Relaxed structures: CaGa2GeTe

Films of CaGa2GeTe with (11-20) faces were cut to different thicknesses. Each has the bulk's composition, and bare surfaces. Indices refer to the conventional cell of the ordered crystal (P63mc). The in-plane lattice was held at the bulk's, and all atoms relaxed.

The (11-20) surface of CaGa2GeTe (P63mc), 4.2 Å film, relaxed in PBE (GPAW):
20
Lattice="17.4313 0 0 0 7.3507 0 0 0 15.1219" pbc="T T F"
Ge 6.629 1.541 6.25
Ge 15.344 5.81 6.25
Te 1.845 1.17 6.504
Te 10.56 6.18 6.504
Ga 12.073 1.197 6.736
Ga 3.358 6.154 6.736
Ca 17.206 3.474 6.752
Ca 8.491 3.876 6.752
Ga 14.541 0.634 7.134
Ga 5.825 6.717 7.134
Ga 5.825 3.041 7.988
Ga 14.541 4.309 7.988
Ca 8.491 0.201 8.37
Ga 3.358 2.478 8.386
Ga 12.073 4.872 8.386
Ca 17.206 7.15 8.37
Te 10.56 2.505 8.618
Te 1.845 4.846 8.618
Ge 15.344 2.134 8.872
Ge 6.629 5.216 8.872

The (11-20) surface of CaGa2GeTe (P63mc), 6.4 Å film, relaxed in PBE (GPAW):
30
Lattice="17.4313 0 0 0 7.3507 0 0 0 17.2439" pbc="T T F"
Ge 6.663 1.386 6.233
Ge 15.379 5.965 6.233
Te 1.851 1.377 6.434
Te 10.567 5.974 6.434
Ga 11.971 0.985 6.509
Ga 3.255 6.365 6.509
Ca 17.13 3.649 6.643
Ca 8.414 3.702 6.643
Ga 14.524 0.678 7.087
Ga 5.808 6.672 7.087
Ca 17.381 0.064 8.622
Ga 5.997 2.167 8.622
Ga 3.368 2.316 8.622
Te 10.574 2.443 8.622
Ge 15.283 2.527 8.622
Ge 6.567 4.824 8.622
Te 1.858 4.908 8.622
Ga 12.084 5.035 8.622
Ga 14.713 5.183 8.622
Ca 8.665 7.287 8.622
Ga 14.524 0.678 10.157
Ga 5.808 6.672 10.157
Ca 17.13 3.649 10.601
Ca 8.414 3.702 10.601
Ga 11.971 0.985 10.735
Ga 3.255 6.365 10.735
Te 1.851 1.377 10.809
Te 10.567 5.974 10.809
Ge 6.663 1.386 11.011
Ge 15.379 5.965 11.011

The (11-20) surface of CaGa2GeTe (P63mc), 8.5 Å film, relaxed in PBE (GPAW):
40
Lattice="17.4313 0 0 0 7.3507 0 0 0 19.3658" pbc="T T F"
Ga 11.951 1.137 6.089
Ga 3.235 6.213 6.089
Ge 6.694 1.337 6.34
Ge 15.409 6.014 6.34
Te 1.829 1.352 6.369
Te 10.545 5.999 6.369
Ca 17.16 3.644 6.724
Ca 8.444 3.707 6.724
Ga 14.51 0.725 7.115
Ga 5.794 6.625 7.115
Ga 3.291 2.436 8.404
Ga 12.006 4.915 8.404
Ga 5.877 2.391 8.542
Ga 14.593 4.96 8.542
Ca 17.341 0.089 8.573
Te 10.664 2.363 8.579
Te 1.948 4.988 8.579
Ca 8.625 7.261 8.573
Ge 15.272 2.474 8.682
Ge 6.556 4.877 8.682
Ge 6.556 1.201 10.684
Ge 15.272 6.149 10.684
Te 1.948 1.312 10.787
Ga 14.593 1.285 10.824
Ca 8.625 3.586 10.793
Ca 17.341 3.765 10.793
Te 10.664 6.038 10.787
Ga 5.877 6.066 10.824
Ga 12.006 1.24 10.961
Ga 3.291 6.111 10.961
Ga 5.794 2.95 12.25
Ga 14.51 4.401 12.25
Ca 8.444 0.031 12.641
Ca 17.16 7.319 12.641
Te 10.545 2.324 12.997
Ge 15.409 2.338 13.026
Te 1.829 5.027 12.997
Ge 6.694 5.012 13.026
Ga 3.235 2.538 13.277
Ga 11.951 4.813 13.277
